Relaxed structures: AuAl2

Superlattices of AuAl2 and AuSn2 were built with (110) interfaces. Each has n planes of Al and then n of Sn, and n was varied. Each stands free: its atoms and lattice relaxed, so the two kinds of layer share one in-plane lattice. The two pure crystals are given unstrained, in the same structure.

AuAl2 (Fm-3m), relaxed in PBEsol (VASP):
{"group": "Fm-3m", "cell": {"a": 6.001}, "sites": [["Al", "8c", 0.25, 0.25, 0.25], ["Au", "4a", 0, 0, 0]]}

AuAl2 (Fm-3m), relaxed in vdW-DF3-opt2 (Quantum ESPRESSO):
{"group": "Fm-3m", "cell": {"a": 6.045}, "sites": [["Al", "8c", 0.25, 0.25, 0.25], ["Au", "4a", 0, 0, 0]]}

AuAl2 (Fm-3m), relaxed in WC (SIESTA):
{"group": "Fm-3m", "cell": {"a": 6.042}, "sites": [["Al", "8c", 0.25, 0.25, 0.25], ["Au", "4a", 0, 0, 0]]}

AuAlSn (P42/mmc), 1 + 1 superlattice, relaxed in vdW-DF3-opt2 (Quantum ESPRESSO):
{"group": "P4_2/mmc", "cell": {"a": 4.484, "c": 6.618}, "sites": [["Al", "2f", 0.5, 0.5, 0.25], ["Au", "2c", 0, 0.5, 0], ["Sn", "2e", 0, 0, 0.25]]}

AuAlSn (P42/mmc), 1 + 1 superlattice, relaxed in r2SCAN (VASP):
{"group": "P4_2/mmc", "cell": {"a": 4.445, "c": 6.567}, "sites": [["Al", "2f", 0.5, 0.5, 0.25], ["Au", "2c", 0, 0.5, 0], ["Sn", "2e", 0, 0, 0.25]]}

AuAlSn (P42/mmc), 1 + 1 superlattice, relaxed in WC (SIESTA):
{"group": "P4_2/mmc", "cell": {"a": 4.475, "c": 6.594}, "sites": [["Al", "2f", 0.5, 0.5, 0.25], ["Au", "2c", 0, 0.5, 0], ["Sn", "2e", 0, 0, 0.25]]}

AuAlSn (Pmmn), 2 + 2 superlattice, relaxed in r2SCAN (VASP):
{"group": "Pmmn", "origin": 2, "cell": {"a": 4.389, "b": 6.419, "c": 9.285}, "sites": [["Al", "4e", 0.25, 0.5164, 0.3935], ["Au", "2a", 0.25, 0.25, 0.1818], ["Au", "2a", 0.25, 0.25, 0.6006], ["Sn", "4e", 0.25, 0.0126, 0.8648]]}

AuSn2 (Fm-3m), relaxed in PBEsol (VASP):
{"group": "Fm-3m", "cell": {"a": 6.678}, "sites": [["Au", "4a", 0, 0, 0], ["Sn", "8c", 0.25, 0.25, 0.25]]}

AuSn2 (Fm-3m), relaxed in vdW-DF3-opt2 (Quantum ESPRESSO):
{"group": "Fm-3m", "cell": {"a": 6.755}, "sites": [["Au", "4a", 0, 0, 0], ["Sn", "8c", 0.25, 0.25, 0.25]]}
